Zr4TiNb3Ge4 (I-42m)

This crystal was built from ZrTiGe (P4/nmm) by replacing 75% of the Ti by Nb in an ordered pattern.

Our DFT code relaxed the cell in r2SCAN, with our DFT code's soft PAW datasets, plane waves to 500 eV, Gaussian smearing of 0.1 eV. A copy was also relaxed with PBEsol (our DFT code), the machine-learned potential MACE-MPA-0 and vdW-DF2 (VASP).

Computing times, on virtual CPUs of a shared AMD EPYC server
Method | k-points | One run
r2SCAN (our DFT code) | 6×6×6 | 1.7 min on 1 CPU
PBEsol (our DFT code) | 6×6×6 | 57 s on 1 CPU
vdW-DF2 (VASP) | 6×6×6 | not given
r2SCAN+SOC (our DFT code) | 6×6×6 | 2.8 min on 2 CPUs
MACE-MPA-0 | n/a | under 1 s on 1 CPU
One run is the wall time to compute the 12-atom cell from scratch, at fixed geometry with those k-points, plus any analysis of its bands, orbitals and charges, which differs between methods.

vdW-DF2 is the second nonlocal van der Waals functional, made for molecules. The density of states is a broadened average over interpolated bands, and can be 20% or more from the value at the Fermi level itself.

{"space_group": "I-42m (No. 121)", "abc_angstrom": [5.427, 5.427, 15.102], "angles": [90, 90, 90], "sites": [["Ti", "2a", 0, 0, 0], ["Nb", "2b", 0, 0, 0.5], ["Nb", "4c", 0, 0.5, 0], ["Ge", "8i", 0.2472, 0.2472, 0.1308], ["Zr", "8i", 0.2489, 0.2489, 0.3189]]}

Formation energy (eV/atom): r2SCAN gives −0.784, PBEsol gives −0.768, MACE-MPA-0 gives −0.731, vdW-DF2 gives −0.511
Volume per atom (Å³): r2SCAN gives 18.53, PBEsol gives 18.04, MACE-MPA-0 gives 18.64, vdW-DF2 gives 19.79
Bulk modulus (GPa): PBEsol gives 153, MACE-MPA-0 gives 149
Density of states within 0.4 eV of E_F (states/eV per atom): r2SCAN gives 0.52, PBEsol gives 0.56, vdW-DF2 gives 0.64
Shear modulus (GPa): PBEsol gives 62, MACE-MPA-0 gives 70
Debye temperature from elasticity (K): PBEsol gives 364, MACE-MPA-0 gives 388

It has no band gap in r2SCAN, and the states at the Fermi level are mainly Zr d and Nb d.

At 0 K, r2SCAN finds no imaginary vibration at the zone centre.